Hexagonal Ca2Ag6AlGa3 from first principles

Ca2Ag6AlGa3 was derived from SrAg3Ga2 (P6/mmm) by replacing 25% of the Ga by Al in an ordered pattern, then replacing Sr by Ca.

The geometry is from PBEsol (our DFT code, 420 eV cutoff) under symmetry constraints. Values from the hybrid HSE06 (our DFT code), the machine-learned potential PET-OMat-S and r2SCAN (our DFT code) follow a separate relaxation.

Computing times, on virtual CPUs of a shared AMD EPYC server
Method | k-points | One run
PBEsol (our DFT code) | 7×7×4 | 48 s on 1 CPU
r2SCAN (our DFT code) | 7×7×4 | 92 s on 1 CPU
r2SCAN+SOC (VASP) | 7×7×4 | not given
HSE06 (our DFT code) | 7×7×4 | 3.1 min on 12 CPUs
PET-OMat-S | n/a | under 1 s on 1 CPU
One run is the wall time to compute the 12-atom cell from scratch, at fixed geometry with those k-points, plus any analysis of its bands, orbitals and charges, which differs between methods.

PBEsol: This metal's shear constants change too much with the k-mesh or smearing to give. HSE06 tends to make a metal's bands too wide and its moments too large, so a GGA is often nearer to measurement. The density of states is a broadened average over interpolated bands, and can be 20% or more from the value at the Fermi level itself.

The crystal is hexagonal (P-6m2). Its primitive cell in extended XYZ format, in Å:
12
Lattice="5.6104 0 0 -2.8052 4.8587 0 0 0 8.4914" pbc="T T T"
Al 0 3.239 0
Ga 0 3.239 4.246
Ga 2.805 1.62 0
Ga 2.805 1.62 4.246
Ca 0 0 0
Ca 0 0 4.246
Ag 0 4.856 2.115
Ag 0 4.856 6.376
Ag 1.4 2.431 2.115
Ag 1.4 2.431 6.376
Ag -1.4 2.431 2.115
Ag -1.4 2.431 6.376

Property | PBEsol | HSE06 | PET-OMat-S | r2SCAN
Formation energy (eV/atom) | −0.269 | −0.237 | −0.251 | −0.235
Volume per atom (Å³) | 19.29 | 20.19 | 20.43 | 19.76
Bulk modulus (GPa) | 81 | n/a | 68 | 76
Density of states within 0.4 eV of E_F (states/eV per atom) | 0.39 | 0.32 | n/a | 0.37
Highest phonon at Γ (cm⁻¹) | 303 | n/a | 286 | 293

It has no band gap in PBEsol. It has none in HSE06 either.

At 0 K, PBEsol finds no imaginary vibration at the zone centre, though PET-OMat-S finds a vibration that is very soft or unstable.